Relaxed structures: MnCl2

Shear strain was applied to MnCl2 between [010] and [100]. The strain is the decrease of the right angle between them, in hundredths of a radian. Only the atoms relaxed in the strained cells.

MnCl2 (C2/m), spin-polarized, relaxed in rev-vdW-DF2 (VASP):
{"group": "C2/m", "cell": {"a": 6.306, "b": 3.649, "c": 6.172, "beta": 109.96}, "sites": [["Cl", "4i", 0.2457, 0.5, 0.2403], ["Mn", "2a", 0, 0, 0]]}

MnCl2 (C2/m), spin-polarized, relaxed in LDA (CP2K):
{"group": "C2/m", "cell": {"a": 6.16, "b": 3.566, "c": 5.973, "beta": 110.17}, "sites": [["Cl", "4i", 0.2468, 0.5, 0.2438], ["Mn", "2a", 0, 0, 0]]}

MnCl2 (C2/m), +1.5% shear strain between [010] and [100], spin-polarized, relaxed in rev-vdW-DF2 (VASP):
{"group": "P-1", "cell": {"a": 3.619, "b": 3.649, "c": 6.166, "alpha": 72.94, "beta": 73.03, "gamma": 60.59}, "sites": [["Cl", "2i", 0.2511, 0.2554, 0.2403], ["Mn", "1a", 0, 0, 0]]}

MnCl2 (C2/m), +1.5% shear strain between [010] and [100], spin-polarized, relaxed in LDA (CP2K):
{"group": "P-1", "cell": {"a": 3.535, "b": 3.566, "c": 5.967, "alpha": 72.77, "beta": 72.87, "gamma": 60.58}, "sites": [["Cl", "2i", 0.2499, 0.2546, 0.2438], ["Mn", "1a", 0, 0, 0]]}

MnCl2 (C2/m), +3% shear strain between [010] and [100], spin-polarized, relaxed in rev-vdW-DF2 (VASP):
{"group": "P-1", "cell": {"a": 3.596, "b": 3.649, "c": 6.162, "alpha": 73.08, "beta": 73.21, "gamma": 61.24}, "sites": [["Cl", "2i", 0.2512, 0.2564, 0.2404], ["Mn", "1a", 0, 0, 0]]}

MnCl2 (C2/m), +3% shear strain between [010] and [100], spin-polarized, relaxed in LDA (CP2K):
{"group": "P-1", "cell": {"a": 3.512, "b": 3.566, "c": 5.963, "alpha": 72.91, "beta": 73.05, "gamma": 61.23}, "sites": [["Cl", "2i", 0.25, 0.2559, 0.2438], ["Mn", "1a", 0, 0, 0]]}

MnCl2 (C2/m), +4.5% shear strain between [010] and [100], spin-polarized, relaxed in rev-vdW-DF2 (VASP):
{"group": "P-1", "cell": {"a": 3.572, "b": 3.65, "c": 6.157, "alpha": 73.22, "beta": 73.39, "gamma": 61.89}, "sites": [["Cl", "2i", 0.2513, 0.2574, 0.2404], ["Mn", "1a", 0, 0, 0]]}

MnCl2 (C2/m), +4.5% shear strain between [010] and [100], spin-polarized, relaxed in LDA (CP2K):
{"group": "P-1", "cell": {"a": 3.489, "b": 3.567, "c": 5.958, "alpha": 73.05, "beta": 73.23, "gamma": 61.88}, "sites": [["Cl", "2i", 0.2501, 0.2572, 0.2438], ["Mn", "1a", 0, 0, 0]]}
